Crystal record: Sr2MoMnO6 (P4/mmm)

Sr2MoMnO6 was modelled from Sr2MoVO6 (P4/mmm) by replacing V by Mn.

Method
We optimised the atoms and lattice with plane-wave LDA in Quantum ESPRESSO, keeping the symmetry. We then ran PBEsol+U (VASP; U = 4.2 eV on Ti d, U = 4 eV on V d, U = 3.5 eV on Cr d, U = 3.9 eV on Mn d, U = 3.5 eV on Mo d) on the result. For comparison we relaxed it with the machine-learned potential PET-OMat-S.

Computing times, on virtual CPUs of a shared server
Method | k-points | One run
LDA (Quantum ESPRESSO) | 8×8×4 | 1.9 min on 8 CPUs
PBEsol+U (VASP) | 8×8×4 | not given
SCAN (VASP) | 8×8×4 | not given
One run is the wall time to compute the 10-atom cell from scratch, at fixed geometry with those k-points, plus any analysis of its bands, orbitals and charges, which differs between methods.

A machine-learned potential finds that this structure, once disturbed, distorts and gains at least 21 meV per atom. LDA often misses the gap of magnetic compounds like this one. The formation energy's elemental references include antiferromagnetic fcc Mn. Bulk Sr2MoMnO6 was computed with parallel spins. At its relaxed geometry under LDA, one antiparallel start ends about 305 meV per magnetic atom higher, and no other order was tried.

Properties
Property | Method and value
Formation energy (eV/atom) | LDA gives −2.783
Spin moment per atom (μB) | LDA gives 0.26, PBEsol+U gives 0.47
Volume per atom (Å³) | LDA gives 11.38, PET-OMat-S gives 12.97
Bulk modulus (GPa) | PET-OMat-S gives 127

It has no band gap in LDA, and the states at the Fermi level are mainly Mo d and Mn d.

Stability
At 0 K, PET-OMat-S finds it unstable, with imaginary vibration in a supercell of 40 atoms (down to 170i cm⁻¹).

Structure
data_Sr2MoMnO6
_symmetry_space_group_name_H-M 'P4/mmm'
_symmetry_Int_Tables_number 123
_cell_length_a 3.872
_cell_length_b 3.872
_cell_length_c 7.589
_cell_angle_alpha 90
_cell_angle_beta 90
_cell_angle_gamma 90
loop_
_atom_site_label
_atom_site_fract_x
_atom_site_fract_y
_atom_site_fract_z
O1 0 0 0.2468
O2 0 0.5 0
O3 0 0.5 0.5
Mn1 0 0 0
Sr1 0.5 0.5 0.227
Mo1 0 0 0.5